Relaxed structures: Ti8Ir2Ga

Films of Ti8Ir2Ga with (110) faces were cut to different thicknesses. Each has the bulk's composition, and bare surfaces. Indices refer to the conventional cell of the ordered crystal (C2/m). The in-plane lattice was held at the bulk's, and all atoms relaxed.

The (110) surface of Ti8Ir2Ga (C2/m), 4.1 Å film, relaxed in r2SCAN:
11
Lattice="6.9109 -0.0149 0 -3.2552 6.0995 0 0 0 16.6276" pbc="T T F"
Ti 2.339 0.072 6.579
Ti 3.143 5.333 6.926
Ir 0.667 4.483 7.372
Ti -1.741 3.51 7.482
Ti 2.522 2.588 8.116
Ga -0.003 1.597 8.314
Ti 4.382 0.591 8.512
Ti -1.521 5.783 9.146
Ir 2.982 4.795 9.256
Ti 0.506 3.945 9.702
Ti 4.565 3.106 10.048

The (110) surface of Ti8Ir2Ga (C2/m), 4.1 Å film, relaxed in PBEsol:
11
Lattice="6.8447 0 0 -3.211 6.059 0 0 0 16.6276" pbc="T T F"
Ti 2.298 0.102 6.602
Ti 3.127 5.32 6.935
Ir 0.666 4.464 7.373
Ti -1.721 3.486 7.497
Ti 2.502 2.58 8.116
Ga 0 1.588 8.314
Ti 4.343 0.596 8.512
Ti -1.49 5.748 9.131
Ir 2.967 4.771 9.255
Ti 0.507 3.915 9.692
Ti 4.547 3.074 10.026

The (110) surface of Ti8Ir2Ga (C2/m), 12.3 Å film, relaxed in r2SCAN:
33
Lattice="6.9109 -0.0149 0 -3.2552 6.0995 0 0 0 24.8059" pbc="T T F"
Ti -0.814 6.079 6.441
Ti 3.087 5.425 7.022
Ti -1.815 3.57 7.357
Ir 0.678 4.458 7.411
Ti 2.507 2.605 7.943
Ga -0.041 1.761 8.222
Ti 4.346 0.638 8.553
Ti -1.599 5.815 8.953
Ir 2.903 4.739 9.453
Ti 0.36 3.901 9.821
Ti 4.656 2.981 10.003
Ti 2.272 1.78 10.599
Ti -0.422 0.915 10.893
Ir 4.003 -0.008 11.276
Ti -1.709 5.187 11.607
Ti 2.544 4.174 12.058
Ga -0.007 3.193 12.403
Ti 4.353 2.198 12.748
Ti 1.695 1.2 13.199
Ir 6.15 0.281 13.53
Ti 0.408 5.471 13.913
Ti -2.286 4.607 14.207
Ti 2.241 3.391 14.803
Ti -0.374 2.485 14.985
Ir 3.994 1.633 15.352
Ti 1.585 0.572 15.852
Ti 2.551 5.734 16.253
Ga 0.028 4.626 16.584
Ti 4.39 3.767 16.863
Ir -0.692 1.929 17.395
Ti 1.801 2.817 17.449
Ti 3.81 0.947 17.784
Ti 0.8 0.308 18.365

The (110) surface of Ti8Ir2Ga (C2/m), 12.3 Å film, relaxed in PBEsol:
33
Lattice="6.8447 0 0 -3.211 6.059 0 0 0 24.8059" pbc="T T F"
Ti 2.398 0.029 6.525
Ti 3.084 5.416 7.074
Ti -1.795 3.577 7.441
Ir 0.687 4.446 7.45
Ti 2.503 2.613 7.997
Ga -0.022 1.759 8.252
Ti 4.321 0.658 8.606
Ti -1.544 5.796 9.006
Ir 2.898 4.726 9.488
Ti 0.377 3.899 9.847
Ti 4.643 2.96 10.055
Ti 2.24 1.815 10.607
Ti -0.417 0.908 10.913
Ir 3.968 0.017 11.28
Ti -1.693 5.151 11.626
Ti 2.526 4.159 12.058
Ga 0 3.176 12.403
Ti 4.318 2.192 12.747
Ti 1.693 1.2 13.18
Ir 6.088 0.276 13.526
Ti 0.417 5.444 13.893
Ti -2.24 4.536 14.199
Ti 2.202 3.392 14.751
Ti -0.377 2.453 14.959
Ir 3.946 1.626 15.318
Ti 1.544 0.556 15.8
Ti 2.523 5.694 16.2
Ga 0.022 4.592 16.554
Ti 4.342 3.738 16.809
Ir -0.687 1.906 17.356
Ti 1.795 2.775 17.365
Ti 3.761 0.935 17.731
Ti 0.813 0.264 18.28
